Relaxed structures: FePtNi10

A uniaxial stress strained FePtNi10 along [010]. Positive strain is tensile. Indices refer to the conventional cell of the ordered crystal (C2/m). The atoms and the rest of the lattice relaxed, so that the only stress is the imposed one.

FePtNi10 (C2/m), spin-polarized, relaxed in HISS:
{"group": "C2/m", "cell": {"a": 7.231, "b": 7.292, "c": 5.68, "beta": 109.52}, "sites": [["Fe", "2b", 0, 0.5, 0], ["Ni", "4e", 0.25, 0.25, 0], ["Ni", "4i", 0.1577, 0.5, 0.662], ["Ni", "4i", 0.1662, 0, 0.6616], ["Ni", "8j", 0.0902, 0.2528, 0.3375], ["Pt", "2a", 0, 0, 0]]}

FePtNi10 (C2/m), -0.8% uniaxial strain along [010], spin-polarized, relaxed in r2SCAN:
{"group": "C2/m", "cell": {"a": 7.128, "b": 7.041, "c": 5.598, "beta": 108.63}, "sites": [["Fe", "2b", 0, 0.5, 0], ["Ni", "4e", 0.25, 0.25, 0], ["Ni", "4i", 0.162, 0.5, 0.6614], ["Ni", "4i", 0.1685, 0, 0.6659], ["Ni", "8j", 0.0857, 0.2537, 0.3392], ["Pt", "2a", 0, 0, 0]]}

FePtNi10 (C2/m), -0.8% uniaxial strain along [010], spin-polarized, relaxed in PBEsol:
{"group": "C2/m", "cell": {"a": 7.081, "b": 7.007, "c": 5.561, "beta": 108.6}, "sites": [["Fe", "2b", 0, 0.5, 0], ["Ni", "4e", 0.25, 0.25, 0], ["Ni", "4i", 0.1626, 0.5, 0.6634], ["Ni", "4i", 0.1699, 0, 0.6657], ["Ni", "8j", 0.0844, 0.2538, 0.3385], ["Pt", "2a", 0, 0, 0]]}

FePtNi10 (C2/m), -0.8% uniaxial strain along [010], spin-polarized, relaxed in HSE06:
{"group": "C2/m", "cell": {"a": 7.248, "b": 7.221, "c": 5.702, "beta": 109.39}, "sites": [["Fe", "2b", 0, 0.5, 0], ["Ni", "4e", 0.25, 0.25, 0], ["Ni", "4i", 0.1584, 0.5, 0.662], ["Ni", "4i", 0.1655, 0, 0.6626], ["Ni", "8j", 0.0899, 0.2528, 0.3372], ["Pt", "2a", 0, 0, 0]]}

FePtNi10 (C2/m), -0.8% uniaxial strain along [010], spin-polarized, relaxed in HISS:
{"group": "C2/m", "cell": {"a": 7.257, "b": 7.232, "c": 5.7, "beta": 109.59}, "sites": [["Fe", "2b", 0, 0.5, 0], ["Ni", "4e", 0.25, 0.25, 0], ["Ni", "4i", 0.1579, 0.5, 0.662], ["Ni", "4i", 0.1662, 0, 0.6621], ["Ni", "8j", 0.0904, 0.2529, 0.3376], ["Pt", "2a", 0, 0, 0]]}

FePtNi10 (C2/m), -1.6% uniaxial strain along [010], spin-polarized, relaxed in r2SCAN:
{"group": "C2/m", "cell": {"a": 7.151, "b": 6.984, "c": 5.615, "beta": 108.64}, "sites": [["Fe", "2b", 0, 0.5, 0], ["Ni", "4e", 0.25, 0.25, 0], ["Ni", "4i", 0.1624, 0.5, 0.6616], ["Ni", "4i", 0.1682, 0, 0.6661], ["Ni", "8j", 0.0858, 0.2539, 0.3394], ["Pt", "2a", 0, 0, 0]]}

FePtNi10 (C2/m), -1.6% uniaxial strain along [010], spin-polarized, relaxed in PBEsol:
{"group": "C2/m", "cell": {"a": 7.101, "b": 6.95, "c": 5.58, "beta": 108.59}, "sites": [["Fe", "2b", 0, 0.5, 0], ["Ni", "4e", 0.25, 0.25, 0], ["Ni", "4i", 0.163, 0.5, 0.6636], ["Ni", "4i", 0.1696, 0, 0.666], ["Ni", "8j", 0.0845, 0.254, 0.3387], ["Pt", "2a", 0, 0, 0]]}

FePtNi10 (C2/m), -1.6% uniaxial strain along [010], spin-polarized, relaxed in HSE06:
{"group": "C2/m", "cell": {"a": 7.27, "b": 7.163, "c": 5.721, "beta": 109.41}, "sites": [["Fe", "2b", 0, 0.5, 0], ["Ni", "4e", 0.25, 0.25, 0], ["Ni", "4i", 0.1587, 0.5, 0.662], ["Ni", "4i", 0.1653, 0, 0.663], ["Ni", "8j", 0.0901, 0.2529, 0.3374], ["Pt", "2a", 0, 0, 0]]}

FePtNi10 (C2/m), -1.6% uniaxial strain along [010], spin-polarized, relaxed in HISS:
{"group": "C2/m", "cell": {"a": 7.279, "b": 7.173, "c": 5.72, "beta": 109.63}, "sites": [["Fe", "2b", 0, 0.5, 0], ["Ni", "4e", 0.25, 0.25, 0], ["Ni", "4i", 0.1582, 0.5, 0.6621], ["Ni", "4i", 0.166, 0, 0.6625], ["Ni", "8j", 0.0906, 0.253, 0.3378], ["Pt", "2a", 0, 0, 0]]}

FePtNi10 (C2/m), -2.4% uniaxial strain along [010], spin-polarized, relaxed in r2SCAN:
{"group": "C2/m", "cell": {"a": 7.174, "b": 6.927, "c": 5.634, "beta": 108.65}, "sites": [["Fe", "2b", 0, 0.5, 0], ["Ni", "4e", 0.25, 0.25, 0], ["Ni", "4i", 0.1628, 0.5, 0.6618], ["Ni", "4i", 0.1678, 0, 0.6664], ["Ni", "8j", 0.0859, 0.2542, 0.3396], ["Pt", "2a", 0, 0, 0]]}

FePtNi10 (C2/m), -2.4% uniaxial strain along [010], spin-polarized, relaxed in PBEsol:
{"group": "C2/m", "cell": {"a": 7.122, "b": 6.894, "c": 5.6, "beta": 108.58}, "sites": [["Fe", "2b", 0, 0.5, 0], ["Ni", "4e", 0.25, 0.25, 0], ["Ni", "4i", 0.1634, 0.5, 0.6638], ["Ni", "4i", 0.1693, 0, 0.6663], ["Ni", "8j", 0.0845, 0.2542, 0.339], ["Pt", "2a", 0, 0, 0]]}

FePtNi10 (C2/m), -2.4% uniaxial strain along [010], spin-polarized, relaxed in HSE06:
{"group": "C2/m", "cell": {"a": 7.29, "b": 7.104, "c": 5.741, "beta": 109.42}, "sites": [["Fe", "2b", 0, 0.5, 0], ["Ni", "4e", 0.25, 0.25, 0], ["Ni", "4i", 0.1589, 0.5, 0.6622], ["Ni", "4i", 0.165, 0, 0.6633], ["Ni", "8j", 0.0903, 0.253, 0.3376], ["Pt", "2a", 0, 0, 0]]}

FePtNi10 (C2/m), -2.4% uniaxial strain along [010], spin-polarized, relaxed in HISS:
{"group": "C2/m", "cell": {"a": 7.301, "b": 7.115, "c": 5.741, "beta": 109.67}, "sites": [["Fe", "2b", 0, 0.5, 0], ["Ni", "4e", 0.25, 0.25, 0], ["Ni", "4i", 0.1584, 0.5, 0.6621], ["Ni", "4i", 0.1659, 0, 0.6629], ["Ni", "8j", 0.0908, 0.253, 0.338], ["Pt", "2a", 0, 0, 0]]}

FePtNi10 (C2/m), -2.4% uniaxial strain along [010], other dimensions held, spin-polarized, relaxed in r2SCAN:
{"group": "C2/m", "cell": {"a": 7.105, "b": 6.927, "c": 5.581, "beta": 108.62}, "sites": [["Fe", "2b", 0, 0.5, 0], ["Ni", "4e", 0.25, 0.25, 0], ["Ni", "4i", 0.1625, 0.5, 0.6619], ["Ni", "4i", 0.1681, 0, 0.6658], ["Ni", "8j", 0.0857, 0.254, 0.3396], ["Pt", "2a", 0, 0, 0]]}

FePtNi10 (C2/m), -2.4% uniaxial strain along [010], other dimensions held, spin-polarized, relaxed in PBEsol:
{"group": "C2/m", "cell": {"a": 7.063, "b": 6.894, "c": 5.543, "beta": 108.6}, "sites": [["Fe", "2b", 0, 0.5, 0], ["Ni", "4e", 0.25, 0.25, 0], ["Ni", "4i", 0.163, 0.5, 0.6638], ["Ni", "4i", 0.1694, 0, 0.6655], ["Ni", "8j", 0.0845, 0.2542, 0.3389], ["Pt", "2a", 0, 0, 0]]}

FePtNi10 (C2/m), -2.4% uniaxial strain along [010], other dimensions held, spin-polarized, relaxed in HSE06:
{"group": "C2/m", "cell": {"a": 7.227, "b": 7.104, "c": 5.683, "beta": 109.35}, "sites": [["Fe", "2b", 0, 0.5, 0], ["Ni", "4e", 0.25, 0.25, 0], ["Ni", "4i", 0.1588, 0.5, 0.662], ["Ni", "4i", 0.1654, 0, 0.6627], ["Ni", "8j", 0.0899, 0.253, 0.3377], ["Pt", "2a", 0, 0, 0]]}

FePtNi10 (C2/m), -2.4% uniaxial strain along [010], other dimensions held, spin-polarized, relaxed in HISS:
{"group": "C2/m", "cell": {"a": 7.235, "b": 7.115, "c": 5.68, "beta": 109.54}, "sites": [["Fe", "2b", 0, 0.5, 0], ["Ni", "4e", 0.25, 0.25, 0], ["Ni", "4i", 0.1584, 0.5, 0.6622], ["Ni", "4i", 0.1658, 0, 0.6621], ["Ni", "8j", 0.0905, 0.2531, 0.338], ["Pt", "2a", 0, 0, 0]]}
